Li7Zn (Fm-3m)

This crystal was built from Au7Zn (Fm-3m) by replacing Au by Li.

Method
We optimised the atoms and lattice with plane-wave r2SCAN in our DFT code, keeping the symmetry. For comparison we relaxed it with PBEsol (our DFT code), the machine-learned potential PET-OMAD-S and MS2 (VASP).

Computing times, on virtual CPUs of a shared AMD EPYC server
Method | k-points | One run
r2SCAN (our DFT code) | 8×8×8 | 18 s on 1 CPU
PBEsol (our DFT code) | 8×8×8 | 13 s on 1 CPU
MS2 (VASP) | 8×8×8 | not given
MS0 (VASP) | 8×8×8 | not given
HSE06 (our DFT code) | 7×7×7 | 24 s on 4 CPUs
PET-OMAD-S | n/a | under 1 s on 1 CPU
One run is the wall time to compute the 8-atom cell from scratch, at fixed geometry with those k-points, plus any analysis of its bands, orbitals and charges, which differs between methods.

The resistivity is only the part that phonons cause in a perfect, ordered crystal, by the Boltzmann equation with harmonic phonons and no thermal expansion. In tests, half of 74 compounds measured 1.1 to 2 times r2SCAN's value, or 1.2 to 2.1 times PBEsol's, in part from their defects. A quarter measured more, carbides often several times as much, and a few about a third less than was computed. The density of states is a broadened average over interpolated bands, and can be 20% or more from the value at the Fermi level itself.

Structure
The crystal is cubic, Fm-3m (No. 225), with a = 8.349 Å. Its sites are Zn 4b (0, 0, 1/2); Li 4a (0, 0, 0), 24d (0, 1/4, 1/4).

Stability
At 0 K, r2SCAN finds no imaginary vibration in a supercell of 64 atoms.

Properties
Property | r2SCAN | PBEsol | PET-OMAD-S | MS2
Formation energy (eV/atom) | −0.024 | −0.023 | −0.029 | −0.014
Volume per atom (Å³) | 18.19 | 17.62 | 17.60 | 17.62
Resistivity from phonons at 300 K (mean over directions), in μΩ cm | 18.8 | 18.2 | n/a | n/a
Bulk modulus (GPa) | n/a | 18 | 20 | n/a
Density of states at E_F (states/eV per atom) | 0.45 | 0.48 | n/a | 0.47
Highest phonon at Γ (cm⁻¹) | n/a | 399 | 394 | n/a

It has no band gap in r2SCAN, and the states at the Fermi level are mainly Li s and Li p. It has none in HSE06 either.